Relaxed structures: AgIn2Sn

In AgIn2Sn, every Sn atom was replaced by Ga, Sb or Au. Each began in the structure of AgIn2Sn, and the atoms and the lattice relaxed within its symmetry.

AgIn2Sn (Cm), relaxed in BEEF-vdW (VASP):
{"group": "Cm", "cell": {"a": 5.914, "b": 3.386, "c": 10.524, "beta": 99.79}, "sites": [["Ag", "2a", 0.4992, 0.5, 0.0006], ["In", "2a", 0.002, 0.5, 0.5009], ["In", "2a", 0.2385, 0.5, 0.2278], ["Sn", "2a", 0.2603, 0, 0.7707]]}

AgIn2Ga (Cm), unstable to distortion according to a learned potential, relaxed in BEEF-vdW (VASP):
{"group": "Cm", "cell": {"a": 5.93, "b": 3.42, "c": 9.52, "beta": 101.5}, "sites": [["Ag", "2a", 0.4939, 0.5, 0.9827], ["Ga", "2a", 0.2561, 0, 0.7692], ["In", "2a", 0.0064, 0.5, 0.517], ["In", "2a", 0.2435, 0.5, 0.2311]]}

AgIn2Sb (Cm), unstable to distortion according to a learned potential, relaxed in BEEF-vdW (VASP):
{"group": "Cm", "cell": {"a": 5.877, "b": 3.248, "c": 10.941, "beta": 92.02}, "sites": [["Ag", "2a", 0.0324, 0, 0.0046], ["In", "2a", 0.2153, 0.5, 0.225], ["In", "2a", 0.3951, 0, 0.4872], ["Sb", "2a", 0.3572, 0, 0.7832]]}

AgIn2Ga (Cm), held on the lattice of AgIn2Sn, relaxed in PBEsol (our DFT code):
{"group": "Cm", "cell": {"a": 5.727, "b": 3.256, "c": 10.092, "beta": 98.57}, "sites": [["Ag", "2a", 0.4851, 0.5, 0.9807], ["Ga", "2a", 0.2673, 0, 0.7772], ["In", "2a", 0.0383, 0.5, 0.521], ["In", "2a", 0.2093, 0.5, 0.221]]}

AgIn2Ga (Cm), held on the lattice of AgIn2Sn, relaxed in BEEF-vdW (VASP):
{"group": "Cm", "cell": {"a": 5.913, "b": 3.387, "c": 10.521, "beta": 99.8}, "sites": [["Ag", "2a", 0.4904, 0.5, 0.983], ["Ga", "2a", 0.263, 0, 0.7765], ["In", "2a", 0.0174, 0.5, 0.5172], ["In", "2a", 0.2292, 0.5, 0.2233]]}
